Relaxed structures: ZrOS

In ZrOS, one O atom in 8 was replaced by N or Cl. All runs used one cell of 24 atoms, in which the atoms and the lattice relaxed.

ZrOS (P213), relaxed in LDA (GPAW):
{"group": "P2_13", "cell": {"a": 5.618}, "sites": [["O", "4a", 0.1555, 0.1555, 0.1555], ["S", "4a", 0.1651, 0.3349, 0.6651], ["Zr", "4a", 0.072, 0.928, 0.428]]}

N substituting for O in ZrOS (P213), 1 in 8, spin-polarized, relaxed in LDA (GPAW):
{"group": "R3", "cell": {"a": 7.936, "c": 19.531}, "sites": [["N", "3a", 0, 0, 0.1708], ["O", "3a", 0, 0, 0.6735], ["O", "9b", 0.0374, 0.2677, 0.4417], ["O", "9b", 0.0416, 0.2708, 0.9433], ["S", "3a", 0, 0, 0.3313], ["S", "3a", 0, 0, 0.8322], ["S", "9b", 0.1092, 0.7182, 0.7224], ["S", "9b", 0.1108, 0.7166, 0.2233], ["Zr", "3a", 0, 0, 0.4637], ["Zr", "3a", 0, 0, 0.9639], ["Zr", "9b", 0.1175, 0.3811, 0.3455], ["Zr", "9b", 0.1206, 0.3833, 0.8454]]}

Cl substituting for O in ZrOS (P213), 1 in 8, relaxed in LDA (GPAW):
{"group": "R3", "cell": {"a": 8.129, "c": 19.499}, "sites": [["Cl", "3a", 0, 0, 0.8284], ["O", "3a", 0, 0, 0.3264], ["O", "9b", 0.1085, 0.4058, 0.7206], ["O", "9b", 0.1161, 0.3987, 0.2273], ["S", "3a", 0, 0, 0.1663], ["S", "3a", 0, 0, 0.6687], ["S", "9b", 0.0468, 0.5991, 0.6086], ["S", "9b", 0.0558, 0.6088, 0.1129], ["Zr", "3a", 0, 0, 0.0285], ["Zr", "3a", 0, 0, 0.5389], ["Zr", "9b", 0.0048, 0.4134, 0.4877], ["Zr", "9b", 0.0505, 0.4587, 0.9906]]}
